Relaxed structures: TaWS2Se2

In TaWS2Se2, one W atom in 4 was replaced by Mo, In or Sb. All runs used one cell of 24 atoms, in which the atoms and the lattice relaxed.

Mo substituting for W in TaWS2Se2 (P3m1), 1 in 4, relaxed in r2SCAN+D3(BJ) (VASP):
{"group": "P3m1", "cell": {"a": 6.622, "c": 12.639}, "sites": [["Mo", "1a", 0, 0, 0.7401], ["S", "1a", 0, 0, 0.3818], ["S", "1c", "2/3", "1/3", 0.6214], ["S", "3d", 0.1672, 0.3344, 0.6212], ["S", "3d", 0.5, 0.0001, 0.3819], ["Se", "1a", 0, 0, 0.1243], ["Se", "1c", "2/3", "1/3", 0.8715], ["Se", "3d", 0.1668, 0.3337, 0.872], ["Se", "3d", 0.5, 0, 0.1242], ["Ta", "1c", "2/3", "1/3", 0.261], ["Ta", "3d", 0.1668, 0.3336, 0.261], ["W", "3d", 0.0015, 0.5007, 0.7395]]}

Mo substituting for W in TaWS2Se2 (P3m1), 1 in 4, relaxed in rev-vdW-DF2 (VASP):
{"group": "P3m1", "cell": {"a": 6.621, "c": 12.635}, "sites": [["Mo", "1a", 0, 0, 0.7399], ["S", "1a", 0, 0, 0.3834], ["S", "1c", "2/3", "1/3", 0.62], ["S", "3d", 0.167, 0.334, 0.6199], ["S", "3d", 0.5, 0, 0.3834], ["Se", "1a", 0, 0, 0.1225], ["Se", "1c", "2/3", "1/3", 0.8733], ["Se", "3d", 0, 0.5, 0.1225], ["Se", "3d", 0.1667, 0.3334, 0.8736], ["Ta", "1c", "2/3", "1/3", 0.2611], ["Ta", "3d", 0.1667, 0.3334, 0.2612], ["W", "3d", 0.0013, 0.5006, 0.7393]]}

In substituting for W in TaWS2Se2 (P3m1), 1 in 4, relaxed in r2SCAN+D3(BJ) (VASP):
{"group": "P3m1", "cell": {"a": 6.777, "c": 12.561}, "sites": [["In", "1a", 0, 0, 0.7301], ["S", "1a", 0, 0, 0.3778], ["S", "1c", "2/3", "1/3", 0.6263], ["S", "3d", 0.1789, 0.3578, 0.617], ["S", "3d", 0.5027, 0.0053, 0.3822], ["Se", "1a", 0, 0, 0.1307], ["Se", "1c", "2/3", "1/3", 0.8696], ["Se", "3d", 0.174, 0.348, 0.8749], ["Se", "3d", 0.5005, 0.001, 0.1246], ["Ta", "1c", "2/3", "1/3", 0.2606], ["Ta", "3d", 0.1731, 0.3461, 0.2626], ["W", "3d", 0.0093, 0.5046, 0.7403]]}

In substituting for W in TaWS2Se2 (P3m1), 1 in 4, relaxed in rev-vdW-DF2 (VASP):
{"group": "P3m1", "cell": {"a": 6.77, "c": 12.529}, "sites": [["In", "1a", 0, 0, 0.7299], ["S", "1a", 0, 0, 0.3817], ["S", "1c", "2/3", "1/3", 0.624], ["S", "3d", 0.1794, 0.3589, 0.6151], ["S", "3d", 0.5009, 0.0019, 0.3834], ["Se", "1a", 0, 0, 0.126], ["Se", "1c", "2/3", "1/3", 0.8719], ["Se", "3d", 0.1745, 0.349, 0.8773], ["Se", "3d", 0.5003, 0.0005, 0.1235], ["Ta", "1c", "2/3", "1/3", 0.2616], ["Ta", "3d", 0.169, 0.3381, 0.2623], ["W", "3d", 0.0073, 0.5036, 0.74]]}

Sb substituting for W in TaWS2Se2 (P3m1), 1 in 4, relaxed in r2SCAN+D3(BJ) (VASP):
{"group": "P3m1", "cell": {"a": 6.792, "c": 12.519}, "sites": [["S", "1a", 0, 0, 0.3777], ["S", "1c", "2/3", "1/3", 0.6246], ["S", "3d", 0.1785, 0.3571, 0.618], ["S", "3d", 0.5026, 0.0051, 0.3821], ["Sb", "1a", 0, 0, 0.7354], ["Se", "1a", 0, 0, 0.13], ["Se", "1c", "2/3", "1/3", 0.8694], ["Se", "3d", 0.1761, 0.3522, 0.8745], ["Se", "3d", 0.5005, 0.001, 0.1242], ["Ta", "1c", "2/3", "1/3", 0.2603], ["Ta", "3d", 0.1729, 0.3458, 0.2621], ["W", "3d", 0.0074, 0.5037, 0.7399]]}

Sb substituting for W in TaWS2Se2 (P3m1), 1 in 4, relaxed in rev-vdW-DF2 (VASP):
{"group": "P3m1", "cell": {"a": 6.791, "c": 12.494}, "sites": [["S", "1a", 0, 0, 0.3816], ["S", "1c", "2/3", "1/3", 0.6235], ["S", "3d", 0.18, 0.36, 0.6155], ["S", "3d", 0.5008, 0.0016, 0.383], ["Sb", "1a", 0, 0, 0.7343], ["Se", "1a", 0, 0, 0.1252], ["Se", "1c", "2/3", "1/3", 0.8716], ["Se", "3d", 0.177, 0.3539, 0.8773], ["Se", "3d", 0.5003, 0.0005, 0.1232], ["Ta", "1c", "2/3", "1/3", 0.2612], ["Ta", "3d", 0.1686, 0.3372, 0.2619], ["W", "3d", 0.0074, 0.5037, 0.74]]}
